Pt4SeS7 (Pm)

This crystal was modelled from PtS2 (R-3m) by replacing 12.5% of the S by Se in an ordered pattern.

We optimised the atoms and lattice with plane-wave HSE06+D3 in VASP, keeping the symmetry. We then ran TM (VASP) on the result. For comparison we relaxed it with r2SCAN+D3(BJ) (VASP).

Computing times, on virtual CPUs of a shared AMD EPYC server
Method | k-points | One run
HSE06+D3 (VASP) | 4×3×2 | 17 min on 16 CPUs
r2SCAN+D3(BJ) (VASP) | 8×5×3 | 3.2 min on 4 CPUs
TM (VASP) | 8×5×3 | 4.5 min on 2 CPUs
One run is the wall time to compute the 12-atom cell from scratch, at fixed geometry with those k-points, plus any analysis of its bands, orbitals and charges, which differs between methods. Semilocal runs correct the energies, forces and stresses of HSE06+D3 (VASP) for a coarse k-mesh, and a single run's time leaves them out.

Spin-orbit coupling is left out of the properties listed below, though the crystal holds Pt. The formation energy's elemental references include the S8 molecule. HSE06+D3 (VASP): In tests on layered crystals, this functional mostly had a layer's own lattice within 1%, but put the layers 2 to 3% too far apart. TM is Tao and Mo's meta-GGA, which comes from an expansion of the density matrix. TM typically makes a semiconductor's gap 1.0 eV too narrow. The HSE06+D3 k-mesh is coarse, which can put its gap about 0.1 eV off.

The crystal is monoclinic (Pm). Its primitive cell in extended XYZ format, in Å:
12
Lattice="-1.7717 -3.0686 0 -5.316 3.0692 0.001 1.7738 -1.0241 -10.7324" pbc="T T T"
Se -3.543 2.046 -3.906
S -1.782 -1.017 -3.751
S 0.004 -0.003 -6.957
S -3.536 -0.004 -6.957
S 0.007 -2.05 -9.365
S -1.767 1.02 -9.366
S -5.318 1.024 -1.365
S -1.778 1.027 -1.302
Pt -3.538 2.043 -8.165
Pt -1.765 -1.027 -8.167
Pt -0.021 0.012 -2.548
Pt -3.531 -0.007 -2.538

Its HSE06+D3 energy of mixing from PtS2 and PtSe2 in the R-3m structure is +4 meV/atom.

Band gap (eV): HSE06+D3 gives 1.40, r2SCAN+D3(BJ) gives 0.79, TM gives 0.81
Formation energy (eV/atom): r2SCAN+D3(BJ) gives −0.493
Volume per atom (Å³): HSE06+D3 gives 19.45, r2SCAN+D3(BJ) gives 19.39
Harmonic-mean hole mass (m_e): TM gives 0.97

In HSE06+D3 the gap is indirect. Rev-vdW-DF2 in the program VASP disagrees on the harmonic-mean hole mass, giving 1.31 m_e. The tight-binding model GFN1-xTB has no result, as its cell changes shape by over a third as it relaxes.